Relaxed structures: PCoO3

In PCoO3 at 5 GPa, every Co atom was replaced by V or Fe. Each began in the structure of PCoO3, and the atoms and the lattice relaxed at 5 GPa within its symmetry.

PCoO3 (P4mm), at 5 GPa, relaxed in PBEsol (VASP):
{"group": "P4mm", "cell": {"a": 3.512, "c": 3.893}, "sites": [["Co", "1b", 0.5, 0.5, 0.6242], ["O", "1b", 0.5, 0.5, 0.1656], ["O", "2c", 0, 0.5, 0.7258], ["P", "1a", 0, 0, 0.9871]]}

PFeO3 (P4mm), at 5 GPa, spin-polarized, relaxed in PBEsol (VASP):
{"group": "P4mm", "cell": {"a": 3.335, "c": 4.84}, "sites": [["Fe", "1b", 0.5, 0.5, 0.5439], ["O", "1b", 0.5, 0.5, 0.1868], ["O", "2c", 0, 0.5, 0.7682], ["P", "1a", 0, 0, 0.9614]]}
